Relaxed structures: Pt4S3Se3Te2

A uniaxial stress strained Pt4S3Se3Te2 along [010]. Positive strain is tensile. Indices refer to the conventional cell of the ordered crystal (Pm). The atoms and the rest of the lattice relaxed, so that the only stress is the imposed one.

Pt4S3Se3Te2 (Pm), relaxed in PBEsol (VASP):
{"group": "Pm", "cell": {"a": 5.064, "b": 3.749, "c": 12.97, "beta": 90.55}, "sites": [["Pt", "1a", 0.0148, 0, 0.5051], ["Pt", "1a", 0.9817, 0, 0.9883], ["Pt", "1b", 0.033, 0.5, 0.262], ["Pt", "1b", 0.9795, 0.5, 0.7447], ["S", "1a", 0.2068, 0, 0.8244], ["S", "1b", 0.2265, 0.5, 0.5888], ["S", "1b", 0.8013, 0.5, 0.4225], ["Se", "1a", 0.2969, 0, 0.3456], ["Se", "1a", 0.7285, 0, 0.6618], ["Se", "1b", 0.7166, 0.5, 0.9063], ["Te", "1a", 0.747, 0, 0.1721], ["Te", "1b", 0.2674, 0.5, 0.0784]]}

Pt4S3Se3Te2 (Pm), -1.6% uniaxial strain along [010], relaxed in PBEsol (VASP):
{"group": "Pm", "cell": {"a": 5.137, "b": 3.689, "c": 13.027, "beta": 90.18}, "sites": [["Pt", "1a", 0.0152, 0, 0.4951], ["Pt", "1a", 0.9813, 0, 0.0116], ["Pt", "1b", 0.034, 0.5, 0.7382], ["Pt", "1b", 0.9784, 0.5, 0.2552], ["S", "1a", 0.2043, 0, 0.1757], ["S", "1b", 0.2247, 0.5, 0.4112], ["S", "1b", 0.8037, 0.5, 0.5776], ["Se", "1a", 0.2969, 0, 0.6546], ["Se", "1a", 0.7295, 0, 0.3382], ["Se", "1b", 0.7168, 0.5, 0.0933], ["Te", "1a", 0.7485, 0, 0.8275], ["Te", "1b", 0.2667, 0.5, 0.922]]}

Pt4S3Se3Te2 (Pm), -0.8% uniaxial strain along [010], relaxed in PBEsol (VASP):
{"group": "Pm", "cell": {"a": 5.097, "b": 3.719, "c": 12.998, "beta": 90.2}, "sites": [["Pt", "1a", 0.015, 0, 0.505], ["Pt", "1a", 0.9815, 0, 0.9883], ["Pt", "1b", 0.0335, 0.5, 0.2619], ["Pt", "1b", 0.979, 0.5, 0.7448], ["S", "1a", 0.2057, 0, 0.8244], ["S", "1b", 0.2258, 0.5, 0.5888], ["S", "1b", 0.8023, 0.5, 0.4225], ["Se", "1a", 0.297, 0, 0.3455], ["Se", "1a", 0.7289, 0, 0.6618], ["Se", "1b", 0.7166, 0.5, 0.9065], ["Te", "1a", 0.7476, 0, 0.1723], ["Te", "1b", 0.2671, 0.5, 0.0783]]}

Pt4S3Se3Te2 (Pm), +0.8% uniaxial strain along [010], relaxed in PBEsol (VASP):
{"group": "Pm", "cell": {"a": 5.034, "b": 3.779, "c": 12.941, "beta": 90.87}, "sites": [["Pt", "1a", 0.0146, 0, 0.5051], ["Pt", "1a", 0.9818, 0, 0.9882], ["Pt", "1b", 0.0326, 0.5, 0.262], ["Pt", "1b", 0.9799, 0.5, 0.7446], ["S", "1a", 0.2077, 0, 0.8245], ["S", "1b", 0.2271, 0.5, 0.5888], ["S", "1b", 0.8004, 0.5, 0.4226], ["Se", "1a", 0.2967, 0, 0.3457], ["Se", "1a", 0.7283, 0, 0.6618], ["Se", "1b", 0.7167, 0.5, 0.9062], ["Te", "1a", 0.7466, 0, 0.172], ["Te", "1b", 0.2675, 0.5, 0.0785]]}

Pt4S3Se3Te2 (Pm), +1.6% uniaxial strain along [010], relaxed in PBEsol (VASP):
{"group": "Pm", "cell": {"a": 5.008, "b": 3.809, "c": 12.908, "beta": 91.19}, "sites": [["Pt", "1a", 0.0145, 0, 0.5051], ["Pt", "1a", 0.982, 0, 0.9883], ["Pt", "1b", 0.0322, 0.5, 0.262], ["Pt", "1b", 0.9801, 0.5, 0.7445], ["S", "1a", 0.2083, 0, 0.8246], ["S", "1b", 0.228, 0.5, 0.5888], ["S", "1b", 0.7994, 0.5, 0.4226], ["Se", "1a", 0.2964, 0, 0.3457], ["Se", "1a", 0.7279, 0, 0.6617], ["Se", "1b", 0.7172, 0.5, 0.9061], ["Te", "1a", 0.7462, 0, 0.1719], ["Te", "1b", 0.2677, 0.5, 0.0787]]}

Pt4S3Se3Te2 (Pm), +1.6% uniaxial strain along [010], other dimensions held, relaxed in PBEsol (VASP):
{"group": "Pm", "cell": {"a": 5.064, "b": 3.809, "c": 12.97, "beta": 90.55}, "sites": [["Pt", "1a", 0.0136, 0, 0.505], ["Pt", "1a", 0.9839, 0, 0.9885], ["Pt", "1b", 0.0305, 0.5, 0.2617], ["Pt", "1b", 0.9809, 0.5, 0.7448], ["S", "1a", 0.2061, 0, 0.8239], ["S", "1b", 0.2236, 0.5, 0.5879], ["S", "1b", 0.8017, 0.5, 0.4231], ["Se", "1a", 0.291, 0, 0.3446], ["Se", "1a", 0.7324, 0, 0.6628], ["Se", "1b", 0.7223, 0.5, 0.9073], ["Te", "1a", 0.7482, 0, 0.1722], ["Te", "1b", 0.266, 0.5, 0.0783]]}
